Relaxed structures: PbGe

In PbGe, one Ge atom in 16 was replaced by As or Sb. All runs used one cell of 32 atoms, in which the atoms and the lattice relaxed.

As substituting for Ge in PbGe (F-43m), 1 in 16, relaxed in PBE (Quantum ESPRESSO):
{"group": "I-43m", "cell": {"a": 12.91}, "sites": [["As", "2a", 0, 0, 0], ["Ge", "6b", 0, 0, 0.5], ["Ge", "24g", 0.002, 0.2502, 0.7498], ["Pb", "8c", 0.127, 0.127, 0.127], ["Pb", "24g", 0.124, 0.3746, 0.3746]]}
